Computed properties of Sc4AlIn3O12 (P-1)

This crystal was derived from ScAlO3 (Pnma) by replacing 75% of the Al by In in an ordered pattern.

How was it computed?
The geometry is from HSE06 (420 eV cutoff) under symmetry constraints. Values from r2SCAN and the machine-learned potential SevenNet-0+D3(BJ) follow a separate relaxation.

Computing times, on virtual CPUs of a shared Intel Xeon server
Method | k-points | One run
HSE06 | 3×2×3 | 3.5 min on 1 CPU
r2SCAN | 4×3×5 | 2.9 min on 2 CPUs
DD-PBE0 | 3×2×3 | 3.5 min on 1 CPU
SevenNet-0+D3(BJ) | n/a | 1 s on 1 CPU
One run is the wall time to compute the 20-atom cell from scratch, at fixed geometry with those k-points, plus any analysis of its bands, orbitals and charges, which differs between methods. One run of DD-PBE0 leaves out the run for its permittivity. Semilocal runs correct the energies, forces and stresses of HSE06 for a coarse k-mesh, and a single run's time leaves them out.

A machine-learned potential finds that this structure, once disturbed, distorts and gains at least 7 meV per atom. The HSE06 k-mesh is coarse, which can put its gap about 0.05 eV off.

What does the calculation predict?
Property | HSE06 | r2SCAN | SevenNet-0+D3(BJ)
Band gap (eV) | 4.97 | 4.05 | n/a
Formation energy (eV/atom) | −2.746 | −2.915 | −2.749
Volume per atom (Å³) | 11.24 | 11.27 | 11.40
Bulk modulus (GPa) | n/a | n/a | 159
Harmonic-mean electron mass (m_e) | n/a | 0.493 | n/a
Shear modulus (GPa) | n/a | n/a | 68

In HSE06 the gap is direct.

What is known of its stability?
At 0 K, HSE06 finds it unstable, with imaginary vibration at the zone centre (down to 113i cm⁻¹).

Where are the atoms?
The crystal is triclinic, P-1 (No. 2), with a = 5.146 Å, b = 5.439 Å, c = 8.036 Å, α = 88.4°, β = 89.7°, γ = 89.5°. Its sites are O 2i (0.345, 0.584, 0.270), 2i (0.155, 0.088, 0.251), 2i (0.668, 0.207, 0.427), 2i (0.207, 0.322, 0.565), 2i (0.183, 0.316, 0.898), 2i (0.676, 0.181, 0.094); In 1a (0, 0, 0), 1e (1/2, 1/2, 0), 1b (0, 0, 1/2); Al 1h (1/2, 1/2, 1/2); Sc 2i (0.478, 0.062, 0.733), 2i (0.024, 0.555, 0.729). Al has 6 O at 1.86 to 2.05 Å; In has 6 O at 2.07 to 2.37 Å.